Relaxed structures: MnFeCoGa

Biaxial strain was applied to MnFeCoGa in the (001) plane. Positive strain is tensile. Indices refer to the conventional cell of the ordered crystal (F-43m). The atoms and the rest of the lattice relaxed, so that the only stress is the imposed one.

MnFeCoGa (F-43m), spin-polarized, relaxed in r2SCAN (VASP):
{"group": "F-43m", "cell": {"a": 5.775}, "sites": [["Co", "4b", 0, 0, 0.5], ["Fe", "4a", 0, 0, 0], ["Ga", "4c", 0.25, 0.25, 0.25], ["Mn", "4d", 0.25, 0.25, 0.75]]}

MnFeCoGa (F-43m), -0.75% biaxial strain in the (001) plane, spin-polarized, relaxed in r2SCAN (VASP):
{"group": "I-4m2", "cell": {"a": 4.053, "c": 6.002}, "sites": [["Co", "2b", 0, 0, 0.5], ["Fe", "2a", 0, 0, 0], ["Ga", "2d", 0, 0.5, 0.75], ["Mn", "2c", 0, 0.5, 0.25]]}

MnFeCoGa (F-43m), +0.75% biaxial strain in the (001) plane, spin-polarized, relaxed in r2SCAN (VASP):
{"group": "I-4m2", "cell": {"a": 4.114, "c": 5.633}, "sites": [["Co", "2b", 0, 0, 0.5], ["Fe", "2a", 0, 0, 0], ["Ga", "2c", 0, 0.5, 0.25], ["Mn", "2d", 0, 0.5, 0.75]]}

MnFeCoGa (F-43m), +0.75% biaxial strain in the (001) plane, spin-polarized, relaxed in PBEsol (Quantum ESPRESSO):
{"group": "I-4m2", "cell": {"a": 4.005, "c": 5.552}, "sites": [["Co", "2b", 0, 0, 0.5], ["Fe", "2a", 0, 0, 0], ["Ga", "2c", 0, 0.5, 0.25], ["Mn", "2d", 0, 0.5, 0.75]]}

MnFeCoGa (F-43m), +1.5% biaxial strain in the (001) plane, spin-polarized, relaxed in r2SCAN (VASP):
{"group": "I-4m2", "cell": {"a": 4.145, "c": 5.574}, "sites": [["Co", "2b", 0, 0, 0.5], ["Fe", "2a", 0, 0, 0], ["Ga", "2c", 0, 0.5, 0.25], ["Mn", "2d", 0, 0.5, 0.75]]}

MnFeCoGa (F-43m), +1.5% biaxial strain in the (001) plane, spin-polarized, relaxed in PBEsol (Quantum ESPRESSO):
{"group": "I-4m2", "cell": {"a": 4.035, "c": 5.491}, "sites": [["Co", "2b", 0, 0, 0.5], ["Fe", "2a", 0, 0, 0], ["Ga", "2c", 0, 0.5, 0.25], ["Mn", "2d", 0, 0.5, 0.75]]}

MnFeCoGa (F-43m), +1.5% biaxial strain in the (001) plane, other dimensions held, spin-polarized, relaxed in r2SCAN (VASP):
{"group": "I-4m2", "cell": {"a": 4.145, "c": 5.775}, "sites": [["Co", "2b", 0, 0, 0.5], ["Fe", "2a", 0, 0, 0], ["Ga", "2c", 0, 0.5, 0.25], ["Mn", "2d", 0, 0.5, 0.75]]}

MnFeCoGa (F-43m), +1.5% biaxial strain in the (001) plane, other dimensions held, spin-polarized, relaxed in PBEsol (Quantum ESPRESSO):
{"group": "I-4m2", "cell": {"a": 4.035, "c": 5.622}, "sites": [["Co", "2b", 0, 0, 0.5], ["Fe", "2a", 0, 0, 0], ["Ga", "2c", 0, 0.5, 0.25], ["Mn", "2d", 0, 0.5, 0.75]]}
